Orthorhombic SbInO3 from first principles

This crystal was built from BiInO3 (Pnma) by replacing Bi by Sb.

How was it computed?
The geometry is from r2SCAN (500 eV cutoff) under symmetry constraints. Values from the hybrid HSE06 and PBEsol follow a separate relaxation.

Computing times, on virtual CPUs of a shared AMD EPYC server
Method | k-points | One run
r2SCAN | 3×3×4 | 50 s on 1 CPU
PBEsol | 3×3×4 | 24 s on 1 CPU
r2SCAN+D4 | 3×3×4 | 25 s on 1 CPU
HSE06 | 3×3×3 | 66 s on 2 CPUs
HSE12 | 3×3×3 | 57 s on 2 CPUs
One run is the wall time to compute the 20-atom cell from scratch, at fixed geometry with those k-points, plus any analysis of its bands, orbitals and charges, which differs between methods. Semilocal runs correct the energies, forces and stresses of HSE06 and HSE12 for a coarse k-mesh, and a single run's time leaves them out.

Spin-orbit coupling is left out of the properties listed below, though the crystal holds Sb. The HSE06 k-mesh is coarse, which can put its gap about 0.05 eV off.

Where are the atoms?
The crystal is orthorhombic (Pnma). Its primitive cell in POSCAR format:
SbInO3
1.0
6.1575 0 0
0 8.0069 0
0 0 5.4639
O In Sb
12 4 4
Direct
0.4551 0.25 0.6571
0.5449 0.75 0.3429
0.0449 0.75 0.1571
0.9551 0.25 0.8429
0.1814 0.5628 0.6442
0.8186 0.4372 0.3558
0.3186 0.4372 0.1442
0.6814 0.5628 0.8558
0.6814 0.9372 0.8558
0.3186 0.0628 0.1442
0.8186 0.0628 0.3558
0.1814 0.9372 0.6442
0 0 0
0.5 0 0.5
0.5 0.5 0.5
0 0.5 0
0.0151 0.25 0.4824
0.9849 0.75 0.5176
0.4849 0.75 0.9824
0.5151 0.25 0.0176

What does the calculation predict?
Band gap (eV): r2SCAN gives 2.23, HSE06 gives 2.88, PBEsol gives 1.71
Formation energy (eV/atom): r2SCAN gives −1.505, HSE06 gives −1.315, PBEsol gives −1.398
Volume per atom (Å³): r2SCAN gives 13.47, HSE06 gives 13.41, PBEsol gives 13.31
Mean static permittivity: r2SCAN gives 20.5, PBEsol gives 28.3
Bulk modulus (GPa): PBEsol gives 124

In r2SCAN the gap is indirect; the valence edge is mainly O p and Sb s; the conduction edge is mainly In s and Sb p.

What is known of its stability?
At 0 K, r2SCAN finds no imaginary vibration at the zone centre.